Computed properties of CsMgAuSe2 (Cmme)

This crystal was derived from CsMgAuTe2 (Cmme) by replacing Te by Se.

The geometry is from r2SCAN (our DFT code, 500 eV cutoff) under symmetry constraints. Single-point runs followed with the hybrid HSE06 (our DFT code). Values from PBEsol (our DFT code) and the machine-learned potential PET-OMat-S follow a separate relaxation.

Computing times, on virtual CPUs of a shared AMD EPYC server
Method | k-points | One run
r2SCAN (our DFT code) | 5×5×4 | 1.9 min on 1 CPU
PBEsol (our DFT code) | 5×5×4 | 69 s on 1 CPU
r2SCAN+SOC (our DFT code) | 5×5×4 | 1.9 min on 2 CPUs
TASK (GPAW) | 5×5×4 | not given
DD-PBE0 (VASP) | 3×3×2 | not given
HSE06 (our DFT code) | 3×3×2 | 44 s on 2 CPUs
PET-OMat-S | n/a | under 1 s on 1 CPU
One run is the wall time to compute the 10-atom cell from scratch, at fixed geometry with those k-points, plus any analysis of its bands, orbitals and charges, which differs between methods. One run of DD-PBE0 (VASP) leaves out the run for its permittivity.

The crystal is orthorhombic (Cmme). Its primitive cell in extended XYZ format, in Å:
10
Lattice="3.2939 -7.3018 0 3.2939 7.3018 0 0 0 6.2849" pbc="T T T"
Mg 1.647 0 0
Mg 4.941 0 0
Se 3.294 -5.728 5.011
Se 3.294 5.728 1.274
Se 3.294 -1.574 5.011
Se 3.294 1.574 1.274
Cs 3.294 -3.651 1.769
Cs 3.294 3.651 4.516
Au 0 0 3.142
Au 3.294 0 3.142

Mg has 4 Se at 2.61 Å.

At 0 K, r2SCAN finds no imaginary vibration at the zone centre.

Property | r2SCAN | HSE06 | PBEsol | PET-OMat-S
Band gap (eV) | 2.63 | 3.09 | 2.03 | n/a
Formation energy (eV/atom) | −1.149 | n/a | −0.954 | −0.996
Volume per atom (Å³) | 30.23 | n/a | 28.82 | 31.36
Mean static permittivity | 8.9 | n/a | 10.3 | n/a
Bulk modulus (GPa) | n/a | n/a | 22 | 17
Harmonic-mean electron mass (m_e) | 0.419 | n/a | 0.369 | n/a
Mean electronic permittivity | 4.66 | n/a | 5.44 | n/a
Shear modulus (GPa) | n/a | n/a | 10 | 7
Debye temperature from elasticity (K) | n/a | n/a | 141 | 123

In r2SCAN the gap is direct; the valence edge is mainly Au d and Au s.